Relaxed structures: K2PtAs2

One point defect at a time was put into K2PtAs2: As vacancy; Pt vacancy; As interstitial. The perfect cell has 30 atoms. Its lattice was held, and the atoms relaxed.

K2PtAs2 (C2/c), relaxed in r2SCAN:
{"group": "C2/c", "cell": {"a": 6.437, "b": 14.288, "c": 6.126, "beta": 90.0}, "sites": [["As", "8f", 0.1882, 0.1106, 0.2496], ["K", "4e", 0, 0.2033, 0.75], ["K", "4e", 0, 0.4203, 0.25], ["Pt", "4a", 0, 0, 0]]}

K2PtAs2 (C2/c), relaxed in PBEsol:
{"group": "C2/c", "cell": {"a": 6.304, "b": 14.338, "c": 6.044, "beta": 90.0}, "sites": [["As", "8f", 0.1935, 0.1105, 0.2504], ["K", "4e", 0, 0.2032, 0.75], ["K", "4e", 0, 0.421, 0.25], ["Pt", "4a", 0, 0, 0]]}

K2PtAs2 (C2/c), relaxed in r2SCAN+rVV10:
{"group": "C2/c", "cell": {"a": 6.344, "b": 14.232, "c": 6.05, "beta": 90.0}, "sites": [["As", "8f", 0.1912, 0.1119, 0.2504], ["K", "4e", 0, 0.2028, 0.75], ["K", "4e", 0, 0.4188, 0.25], ["Pt", "4a", 0, 0, 0]]}

A neutral As vacancy in K2PtAs2 (C2/c), 30-atom cell, relaxed in r2SCAN:
29
Lattice="-6.4369 0 6.1265 3.2184 -7.1441 6.1265 3.2184 7.1441 6.1265" pbc="T T T"
Pt -0.098 -0.075 3.063
As 1.157 1.608 4.543
K -3.252 -1.128 4.552
As -1.248 1.577 4.627
K -0.041 -2.926 4.708
Pt 0.042 0.021 6.121
Pt 3.176 7.084 6.098
K 3.185 -4.272 7.649
K -3.375 1.018 7.642
K 0.087 2.987 7.638
As 2.787 5.326 7.633
As 1.161 -1.574 7.688
As -1.261 -1.525 7.652
K 3.172 1.177 7.676
Pt -0.041 0.043 9.192
K -3.259 4.222 10.603
As -2.021 -5.512 10.725
K -0.012 -2.891 10.724
K 3.232 -1.128 10.708
As -1.236 1.629 10.729
As 1.185 1.589 10.74
As 5.214 1.618 10.698
K -3.242 -1.107 10.793
Pt -0.059 0.043 12.274
As -1.229 -1.558 13.809
As 1.192 -1.558 13.762
K 3.297 1.004 13.782
K -0.136 2.999 13.816
Pt 0.033 0.029 15.323

A neutral As vacancy in K2PtAs2 (C2/c), 30-atom cell, relaxed in PBEsol:
29
Lattice="-6.304 0 6.0438 3.152 -7.1692 6.0438 3.152 7.1692 6.0438" pbc="T T T"
Pt -0.085 -0.05 3.023
K -3.18 -1.135 4.494
As 1.157 1.63 4.492
K -0.036 -2.929 4.636
As -1.273 1.587 4.577
Pt 0.033 0.015 6.032
K 3.119 -4.286 7.544
K -3.291 0.997 7.536
K 0.07 2.992 7.528
As 2.711 5.364 7.533
As 1.192 -1.57 7.578
As -1.238 -1.547 7.553
K 3.113 1.179 7.57
Pt -0.023 0.04 9.067
As 5.07 1.637 10.549
K -3.187 4.24 10.47
As -1.938 -5.544 10.567
K -0.017 -2.904 10.579
K -3.19 -1.099 10.621
K 3.17 -1.126 10.58
As -1.242 1.623 10.581
As 1.199 1.594 10.597
Pt -0.051 0.041 12.11
Pt 6.269 -0.038 12.061
As -1.255 -1.561 13.618
As 1.175 -1.576 13.583
K 3.215 0.99 13.601
K -0.11 2.998 13.637
Pt 0.01 0.02 15.122

A neutral As vacancy in K2PtAs2 (C2/c), 30-atom cell, relaxed in r2SCAN+rVV10:
29
Lattice="-6.3442 0 6.0497 3.1721 -7.1161 6.0497 3.1721 7.1161 6.0497" pbc="T T T"
Pt -0.068 -0.088 3.037
As 1.157 1.618 4.497
As -1.255 1.593 4.574
K -0.042 -2.915 4.667
Pt 0.029 0.015 6.047
Pt 3.155 7.045 6.016
K -3.292 1.051 7.54
K 0.117 2.991 7.538
As 2.834 5.268 7.541
K 3.138 -4.276 7.556
As 1.164 -1.59 7.595
As -1.259 -1.549 7.565
K 3.127 1.171 7.575
Pt -0.037 0.044 9.075
K -3.21 4.207 10.455
As -1.981 -5.472 10.574
K -0.016 -2.875 10.591
K -3.214 -1.133 10.625
K 3.184 -1.14 10.59
As -1.245 1.633 10.588
As 1.179 1.61 10.606
As 5.11 1.624 10.573
K -0.035 5.975 10.557
Pt -0.06 0.048 12.119
As -1.231 -1.58 13.623
As 1.192 -1.565 13.588
K 3.223 1.042 13.623
K -0.209 3.023 13.642
Pt 0.007 0.027 15.127

A neutral Pt vacancy in K2PtAs2 (C2/c), 30-atom cell, relaxed in r2SCAN:
29
Lattice="-6.4369 0 6.1265 3.2184 -7.1441 6.1265 3.2184 7.1441 6.1265" pbc="T T T"
Pt -0.065 0.057 2.944
K 0.115 -2.987 4.598
K -3.218 -1.02 4.618
As 1.272 1.478 4.59
As -1.147 1.643 4.555
Pt -0.059 -0.022 6.089
As 2.078 6.188 7.116
As -5.344 -1.675 7.637
As -1.23 -1.596 7.645
As 1.19 -1.612 7.61
K -3.239 1.073 7.625
K 0.104 3.005 7.631
K 3.272 -4.238 7.657
K 3.224 1.033 7.67
K -0.192 -5.749 7.812
Pt 0.01 -0.017 9.164
K -3.196 -1.189 10.661
K 2.999 -1.244 10.674
As -1.245 1.535 10.682
As 1.176 1.583 10.719
As -2.122 -5.442 10.805
K -0.084 -2.91 10.801
K -3.195 4.228 10.772
As 5.305 0.995 11.331
Pt -0.051 0.03 12.292
As 1.265 -1.431 13.838
K -0.107 2.913 13.825
As -1.151 -1.588 13.887
Pt -0.06 -0.034 15.505

A neutral Pt vacancy in K2PtAs2 (C2/c), 30-atom cell, relaxed in PBEsol:
29
Lattice="-6.304 0 6.0438 3.152 -7.1692 6.0438 3.152 7.1692 6.0438" pbc="T T T"
Pt -0.056 0.067 2.933
K 0.103 -2.988 4.536
As 1.283 1.514 4.539
As -1.155 1.653 4.514
K -3.137 -1.018 4.551
Pt -0.037 -0.012 6.015
As 2.023 6.222 7.026
K 3.191 -4.264 7.543
As -1.245 -1.588 7.536
As 1.19 -1.619 7.516
K -3.159 1.1 7.517
K 0.107 3.013 7.537
As -5.183 -1.642 7.552
K 3.158 1.022 7.588
K -0.204 -5.799 7.707
Pt -0.004 -0.014 9.044
K 2.934 -1.269 10.521
K -3.145 -1.165 10.522
As -1.253 1.547 10.547
As -2.045 -5.493 10.635
K -0.1 -2.928 10.638
As 1.187 1.577 10.58
K -3.12 4.255 10.637
As 5.172 0.98 11.17
Pt -0.047 0.02 12.12
As 1.267 -1.465 13.633
K -0.114 2.927 13.636
As -1.167 -1.608 13.679
Pt -0.062 -0.047 15.265

A neutral Pt vacancy in K2PtAs2 (C2/c), 30-atom cell, relaxed in r2SCAN+rVV10:
29
Lattice="-6.3442 0 6.0497 3.1721 -7.1161 6.0497 3.1721 7.1161 6.0497" pbc="T T T"
Pt -0.075 0.057 2.93
K 0.141 -2.981 4.543
As 1.273 1.511 4.539
As -1.15 1.659 4.52
K -3.155 -1.041 4.551
Pt -0.039 -0.018 6.02
As 2.017 6.156 7.037
As -5.255 -1.655 7.536
As -1.231 -1.605 7.547
As 1.191 -1.631 7.521
K -3.172 1.11 7.526
K 0.144 3.01 7.544
K 3.221 -4.242 7.562
K 3.184 1.04 7.597
K -0.209 -5.709 7.721
Pt 0.008 -0.014 9.049
K 2.951 -1.295 10.533
K -3.153 -1.181 10.535
As -1.236 1.558 10.547
As 1.189 1.59 10.586
K -3.141 4.226 10.634
As -2.094 -5.427 10.667
K -0.097 -2.899 10.656
As 5.186 0.998 11.177
Pt -0.039 0.025 12.131
K -0.118 2.898 13.644
As -1.162 -1.608 13.69
As 1.259 -1.463 13.657
Pt -0.081 -0.038 15.289

A neutral As interstitial in K2PtAs2 (C2/c), 30-atom cell, spin-polarized, relaxed in r2SCAN:
31
Lattice="-6.4369 0 6.1265 3.2184 -7.1441 6.1265 3.2184 7.1441 6.1265" pbc="T T T"
Pt 0.058 0.1 3.071
K -0.144 -2.855 4.549
K -3.191 -0.822 4.57
As -1.154 1.669 4.635
As 1.274 1.661 4.608
Pt 0.076 0.083 6.17
K 0.097 2.998 7.513
K 3.242 -4.217 7.626
As 1.219 -1.609 7.628
As -1.197 -1.528 7.62
As -5.198 -1.433 7.615
K 3.247 1.068 7.629
As 2.04 5.708 7.636
K -3.175 1.243 7.675
Pt 0.028 -0.063 9.274
As -2.008 -5.474 10.617
As 5.219 1.662 10.643
K 0.028 -2.938 10.693
K -3.363 -1.309 10.691
K 3.421 -1.311 10.69
As -1.507 1.286 10.691
As 1.566 1.283 10.706
As 0.031 3.187 10.687
K -3.018 4.285 10.712
Pt 0.028 -0.062 12.122
Pt -3.22 -7.044 12.179
K 3.231 1.228 13.715
As -1.166 -1.616 13.76
As 1.251 -1.54 13.767
K -0.036 2.998 13.863
Pt -0.019 0.081 15.211

A neutral As interstitial in K2PtAs2 (C2/c), 30-atom cell, spin-polarized, relaxed in PBEsol (doubtful):
31
Lattice="-6.304 0 6.0438 3.152 -7.1692 6.0438 3.152 7.1692 6.0438" pbc="T T T"
Pt 0.057 0.104 3.023
K -0.126 -2.871 4.479
K -3.123 -0.837 4.506
As 1.299 1.659 4.539
As -1.155 1.682 4.564
Pt 0.076 0.076 6.065
K 0.11 2.999 7.404
K 3.175 -4.226 7.523
As 1.203 -1.634 7.51
As -1.226 -1.536 7.485
As -5.056 -1.444 7.508
K 3.18 1.032 7.526
As 1.965 5.72 7.542
K -3.1 1.25 7.559
Pt 0.002 -0.047 9.108
As -1.942 -5.489 10.485
K 0.026 -2.927 10.546
K -3.269 -1.292 10.54
As 1.534 1.296 10.539
As 5.059 1.656 10.509
As 0.032 3.243 10.548
K 3.324 -1.3 10.554
As -1.476 1.301 10.563
K -2.967 4.295 10.576
Pt -3.155 -7.068 12.025
Pt 0.053 -0.049 11.992
K 3.155 1.232 13.539
As -1.153 -1.638 13.586
As 1.276 -1.548 13.61
K -0.05 2.999 13.691
Pt -0.02 0.071 15.03
